Relaxed structures: Mg2SnGeO6

In Mg2SnGeO6, one Mg atom in 8 (site 2 of 2) was replaced by In or Sb. All runs used one cell of 40 atoms, in which the atoms and the lattice relaxed.

In substituting for Mg (site 2 of 2) in Mg2SnGeO6 (R3), 1 in 8, relaxed in PBEsol (Quantum ESPRESSO):
{"group": "R3", "cell": {"a": 10.375, "c": 13.963}, "sites": [["Ge", "3a", 0, 0, 0.8485], ["Ge", "9b", 0.0008, 0.5003, 0.8494], ["In", "3a", 0, 0, 0.3588], ["Mg", "3a", 0, 0, 0.6421], ["Mg", "9b", 0.0016, 0.5011, 0.3589], ["Mg", "9b", 0.0062, 0.5019, 0.6406], ["O", "9b", 0.0014, 0.6445, 0.7542], ["O", "9b", 0.0019, 0.8176, 0.5796], ["O", "9b", 0.0021, 0.316, 0.5812], ["O", "9b", 0.0039, 0.1455, 0.7555], ["O", "9b", 0.0119, 0.8488, 0.245], ["O", "9b", 0.0203, 0.1909, 0.0875], ["O", "9b", 0.1608, 0.4724, 0.0869], ["O", "9b", 0.168, 0.1482, 0.9153], ["Sn", "3a", 0, 0, 0.1417], ["Sn", "9b", 0.1672, 0.8302, 0.4822]]}

Sb substituting for Mg (site 2 of 2) in Mg2SnGeO6 (R3), 1 in 8, relaxed in PBEsol (Quantum ESPRESSO):
{"group": "R3", "cell": {"a": 10.436, "c": 14.045}, "sites": [["Ge", "3a", 0, 0, 0.8485], ["Ge", "9b", 0.0011, 0.4995, 0.8489], ["Mg", "3a", 0, 0, 0.6427], ["Mg", "9b", 0.0014, 0.5012, 0.3604], ["Mg", "9b", 0.0095, 0.503, 0.6402], ["O", "9b", 0.001, 0.8188, 0.5777], ["O", "9b", 0.0022, 0.3161, 0.5814], ["O", "9b", 0.0047, 0.1456, 0.7564], ["O", "9b", 0.0102, 0.8442, 0.2422], ["O", "9b", 0.0196, 0.1886, 0.0877], ["O", "9b", 0.0243, 0.6897, 0.0861], ["O", "9b", 0.1507, 0.4626, 0.087], ["O", "9b", 0.1675, 0.1472, 0.916], ["Sb", "3a", 0, 0, 0.363], ["Sn", "3a", 0, 0, 0.1422], ["Sn", "9b", 0.1676, 0.8283, 0.4837]]}
